Crystal record: TlNiAsO4 (C2/c)

The starting structure is that of TlCuAsO4 (C2/c), with Cu replaced by Ni.

VASP relaxed the atoms and the lattice in PBE+U, with PBE PAW potentials (O, Ni_pv, As, Tl_d), a 520 eV cutoff, Gaussian smearing of 0.05 eV, U = 6.2 eV on Ni d and 5×5×1 k-points along the computed cell's own vectors. r2SCAN was run once at that geometry, with no U, from the same starting spins. The spins are collinear and spin–orbit coupling is left out, so no moment has an orbital part. An atom's moment is the part within a sphere round it, so the atoms' moments needn't add up to the cell's. In a test, such moments on V to Ni lay typically 0.2 to 0.4 μB from measured ordered moments. In a test, a search of spin orders like the one below ended with antiparallel spins for three in four known antiferromagnets, and with parallel ones for seven in eight ferromagnets.

Computing times, on virtual CPUs of a shared Intel Xeon server
Method | k-points | Work | Runs | Total CPU time
PBE+U (VASP) | 5×5×1 | 1 cell of 28 atoms, relaxed | 6 | 5.3 h
r2SCAN (VASP) | 5×5×1 | 1 cell of 28 atoms, fixed geometry | 1 | 1.9 h
A total includes any relaxation, mostly from another method's geometry, and further runs for band edges, spin states, other properties or references, whose cells and meshes can differ.

The PBE+U formation energy is against the pure elements, each relaxed by the same method but with no U on Ni. It includes the fitted corrections of Wang et al. (2021) that the Materials Project uses: −0.687 eV for each O and −2.541 eV for each Ni. In a test on known compounds, such values lay typically 0.05 eV per atom from measured enthalpies, and over 0.18 in one case of ten. It doesn't show whether the crystal is stable against other compounds.

The crystal is monoclinic (C2/c). Its 28-atom cell in POSCAR format:
TlNiAsO4
1.0
3.2289 -3.8526 0.265
3.2289 3.8526 0.265
0.1998 0 18.5373
O Ni As Tl
16 4 4 4
Direct
0.0144 0.4273 0.7158
0.5727 0.9856 0.7842
0.9856 0.5727 0.2842
0.4273 0.0144 0.2158
0.832 0.4232 0.4355
0.5768 0.168 0.0645
0.168 0.5768 0.5645
0.4232 0.832 0.9355
0.5399 0.5589 0.672
0.4411 0.4601 0.828
0.4601 0.4411 0.328
0.5589 0.5399 0.172
0.1457 0.952 0.6721
0.048 0.8543 0.8279
0.8543 0.048 0.3279
0.952 0.1457 0.1721
0.2922 0.2052 0.7503
0.7948 0.7078 0.7497
0.7078 0.7948 0.2497
0.2052 0.2922 0.2503
0.2307 0.6438 0.6511
0.3562 0.7693 0.8489
0.7693 0.3562 0.3489
0.6438 0.2307 0.1511
0.7484 0.2078 0.573
0.7922 0.2516 0.927
0.2516 0.7922 0.427
0.2078 0.7484 0.073

Spin moments in μB, in the same order of atoms:
PBE+U: 0.00 0.00 0.00 0.00 0.00 0.00 0.00 0.00 0.00 0.00 0.00 0.00 0.00 0.00 0.00 0.00 1.79 −1.79 1.79 −1.79 0.00 0.00 0.00 0.00 0.00 0.00 0.00 0.00
r2SCAN: 0.00 0.00 0.00 0.00 0.00 0.00 0.00 0.00 0.00 0.00 0.00 0.00 −0.01 0.01 −0.01 0.01 1.68 −1.68 1.68 −1.68 0.00 0.00 0.00 0.00 0.00 0.00 0.00 0.00

Net spin moment of the 28-atom cell: PBE+U gives 0.00 μB, r2SCAN gives 0.00 μB
Formation energy: PBE+U gives −1.470 eV/atom
Volume: PBE+U gives 16.46 Å³ per atom

In PBE+U the state given has antiparallel spins that cancel, and a gap at the computed k-points. Its spins started with sizes of 3 μB on Ni. The crystal was first relaxed from a start with parallel spins, and two other patterns of signs were then tried at that geometry. The lower lay 6 meV per atom of Ni below the first state, so it was relaxed in its turn and is the one given. The first had parallel spins, with a net moment of 8.00 μB for this cell. So small a difference leaves the true order open. The relaxation kept the symmetry of the atoms and their starting spins. Any distortions of under 0.02 Å were then averaged out.